Relaxed structures: Sn2S2SeTe

Biaxial strain was applied to Sn2S2SeTe in the (0001) plane. Positive strain is tensile. Indices refer to the conventional cell of the ordered crystal (P3m1). The atoms and the rest of the lattice relaxed, so that the only stress is the imposed one.

Sn2S2SeTe (P3m1), -2% biaxial strain in the (0001) plane, relaxed in PBE+D3(BJ) (VASP):
{"group": "P3m1", "cell": {"a": 3.723, "c": 12.271}, "sites": [["S", "1a", 0, 0, 0.0068], ["S", "1c", "2/3", "1/3", 0.2339], ["Se", "1b", "1/3", "2/3", 0.7534], ["Sn", "1b", "1/3", "2/3", 0.3526], ["Sn", "1c", "2/3", "1/3", 0.8875], ["Te", "1a", 0, 0, 0.5158]]}

Sn2S2SeTe (P3m1), -1% biaxial strain in the (0001) plane, relaxed in PBE+D3(BJ) (VASP):
{"group": "P3m1", "cell": {"a": 3.761, "c": 12.156}, "sites": [["S", "1a", 0, 0, 0.0071], ["S", "1c", "2/3", "1/3", 0.2339], ["Se", "1b", "1/3", "2/3", 0.7534], ["Sn", "1b", "1/3", "2/3", 0.3529], ["Sn", "1c", "2/3", "1/3", 0.8876], ["Te", "1a", 0, 0, 0.5151]]}

Sn2S2SeTe (P3m1), +1% biaxial strain in the (0001) plane, relaxed in PBE+D3(BJ) (VASP):
{"group": "P3m1", "cell": {"a": 3.837, "c": 11.919}, "sites": [["S", "1a", 0, 0, 0.0076], ["S", "1c", "2/3", "1/3", 0.2337], ["Se", "1b", "1/3", "2/3", 0.7531], ["Sn", "1b", "1/3", "2/3", 0.3533], ["Sn", "1c", "2/3", "1/3", 0.8878], ["Te", "1a", 0, 0, 0.5145]]}

Sn2S2SeTe (P3m1), +2% biaxial strain in the (0001) plane, relaxed in PBE+D3(BJ) (VASP):
{"group": "P3m1", "cell": {"a": 3.875, "c": 11.78}, "sites": [["S", "1a", 0, 0, 0.008], ["S", "1c", "2/3", "1/3", 0.2334], ["Se", "1b", "1/3", "2/3", 0.7526], ["Sn", "1b", "1/3", "2/3", 0.3534], ["Sn", "1c", "2/3", "1/3", 0.8879], ["Te", "1a", 0, 0, 0.5147]]}

Sn2S2SeTe (P3m1), +2% biaxial strain in the (0001) plane, other dimensions held, relaxed in PBE+D3(BJ) (VASP):
{"group": "P3m1", "cell": {"a": 3.875, "c": 12.035}, "sites": [["S", "1a", 0, 0, 0.005], ["S", "1c", "2/3", "1/3", 0.2364], ["Se", "1b", "1/3", "2/3", 0.7547], ["Sn", "1b", "1/3", "2/3", 0.3542], ["Sn", "1c", "2/3", "1/3", 0.8872], ["Te", "1a", 0, 0, 0.5126]]}
